Crystal record: YZnIn (C2/m)

YZnIn was built from CaZnIn (C2/m) by replacing Ca by Y.

How was it computed?
The geometry is from PBEsol (VASP, 520 eV cutoff) under symmetry constraints. Values from the machine-learned potential PET-OMAD-S and r2SCAN (VASP) follow a separate relaxation.

Computing times, on virtual CPUs of a shared Intel Xeon server
Method | k-points | One run
PBEsol (VASP) | 9×9×6 | 4.9 min on 2 CPUs
r2SCAN (VASP) | 9×9×6 | 5.2 min on 16 CPUs
PET-OMAD-S | n/a | under 1 s on 1 CPU
One run is the wall time to compute the 6-atom cell from scratch, at fixed geometry with those k-points, plus any analysis of its bands, orbitals and charges, which differs between methods.

The density of states is a broadened average over interpolated bands, and can be 20% or more from the value at the Fermi level itself.

Where are the atoms?
Monoclinic, C2/m (No. 12), with a = 10.729 Å, b = 4.544 Å, c = 7.174 Å, β = 131.6°
Y 4i (0.0301, 0, 0.284)
Zn 4i (0.3464, 0, 0.314)
In 4i (0.6727, 0, 0.131)

What does the calculation predict?
Property | PBEsol | PET-OMAD-S | r2SCAN
Formation energy (eV/atom) | −0.480 | −0.503 | n/a
Volume per atom (Å³) | 21.81 | 21.71 | 22.56
Bulk modulus (GPa) | n/a | 69 | n/a
Density of states at E_F (states/eV per atom) | 0.71 | n/a | 0.64

It has no band gap in PBEsol, and the states at the Fermi level are mainly Y d.

What is known of its stability?
At 0 K, PET-OMAD-S finds no imaginary vibration in a supercell of 48 atoms.